Crystal record: Mg4Pd6SnPb (C2/m)

This crystal was modelled from Mg2Pd3Sn (P-3m1) by replacing 50% of the Sn by Pb in an ordered pattern.

Method
The geometry is from r2SCAN (500 eV cutoff) under symmetry constraints. Values from the hybrid HSE06 and the machine-learned potential PET-OMAD-S follow a separate relaxation.

Computing times, on virtual CPUs of a shared AMD EPYC server
Method | k-points | One run
r2SCAN | 8×8×8 | 3.2 min on 2 CPUs
r2SCAN+rVV10+SOC | 8×8×8 | 2.6 min on 8 CPUs
HSE06 | 8×8×8 | 1.7 min on 16 CPUs
PET-OMAD-S | n/a | under 1 s on 1 CPU
One run is the wall time to compute the 12-atom cell from scratch, at fixed geometry with those k-points, plus any analysis of its bands, orbitals and charges, which differs between methods.

HSE06 tends to make a metal's bands too wide and its moments too large, so a GGA is often nearer to measurement. The density of states is a broadened average over interpolated bands, and can be 20% or more from the value at the Fermi level itself.

Structure
Monoclinic, C2/m (No. 12), with a = 13.640 Å, b = 4.547 Å, c = 7.921 Å, β = 125.2°
Mg 4i (0.1691, 0, 0.502), 4i (0.6687, 0, 0.002)
Pd 4i (0.2542, 0, 0.253), 4i (0.0867, 0, 0.746), 4i (0.5886, 0, 0.263)
Pb 2a (0, 0, 0)
Sn 2d (0, 1/2, 1/2)

Properties
Property | r2SCAN | HSE06 | PET-OMAD-S
Formation energy (eV/atom) | −0.630 | −0.794 | −0.619
Volume per atom (Å³) | 16.73 | 16.79 | 16.47
Bulk modulus (GPa) | 112 | n/a | 106
Density of states within 0.4 eV of E_F (states/eV per atom) | 0.35 | 0.29 | n/a
Shear modulus (GPa) | 35 | n/a | 30
Debye temperature from elasticity (K) | 261 | n/a | 242

It has no band gap in r2SCAN. It has none in HSE06 either.

Stability
At 0 K, PET-OMAD-S finds no imaginary vibration in a supercell of 24 atoms.